Computed properties of YScIn4N6 (C2/m)

YScIn4N6 was modelled from ScIn2N3 (Immm; itself made from InN by substitution) by replacing 50% of the Sc by Y in an ordered pattern.

Method
We optimised the atoms and lattice with plane-wave r2SCAN in VASP, keeping the symmetry. We then ran the hybrid HSE06 (VASP) on the result. For comparison we relaxed it with PBEsol (VASP).

Computing times, on virtual CPUs of a shared Intel Xeon server
Method | k-points | One run
r2SCAN (VASP) | 5×5×5 | 3.6 min on 4 CPUs
PBEsol (VASP) | 5×5×5 | 4.7 min on 1 CPU
MN15-L (VASP) | 5×5×5 | 17 min on 8 CPUs
mBJ (VASP) | 5×5×5 | 3.8 min on 4 CPUs
M08-HX (VASP) | 3×3×3 | 14 min on 16 CPUs
HSE06 (VASP) | 3×3×3 | 15 min on 16 CPUs
One run is the wall time to compute the 12-atom cell from scratch, at fixed geometry with those k-points, plus any analysis of its bands, orbitals and charges, which differs between methods.

Structure
data_YScIn4N6
_symmetry_space_group_name_H-M 'C2/m'
_symmetry_Int_Tables_number 12
_cell_length_a 5.772
_cell_length_b 9.821
_cell_length_c 5.767
_cell_angle_alpha 90
_cell_angle_beta 109.73
_cell_angle_gamma 90
loop_
_atom_site_label
_atom_site_fract_x
_atom_site_fract_y
_atom_site_fract_z
N1 0.2416 0.3332 0.2458
N2 0.256 0 0.241
Y1 0 0 0.5
Sc1 0 0.5 0
In1 0 0.3334 0.5
In2 0 0.1685 0

Properties
Method | Band gap (eV) | Formation energy (eV/atom) | Volume per atom (Å³) | Bulk modulus (GPa)
r2SCAN | 1.05 | −0.655 | 12.82 | 184
HSE06 | 1.57 | n/a | n/a | n/a
PBEsol | 0.65 | −0.546 | 12.65 | 180

In r2SCAN the gap is indirect; the valence edge is mainly N p; the conduction edge is mainly In s and N s. M08-HX typically makes a semiconductor's gap 2.1 eV too wide. The hybrid M08-HX in the program VASP disagrees on the band gap, giving 4.47 eV. Local-orbital LDA in the program SIESTA disagrees on the formation energy, giving −0.923 eV/atom.

Stability
At 0 K, PBEsol finds no imaginary vibration at the zone centre. Its r2SCAN energy of mixing from ScIn2N3 and YIn2N3 in the Immm structure is +3 meV/atom.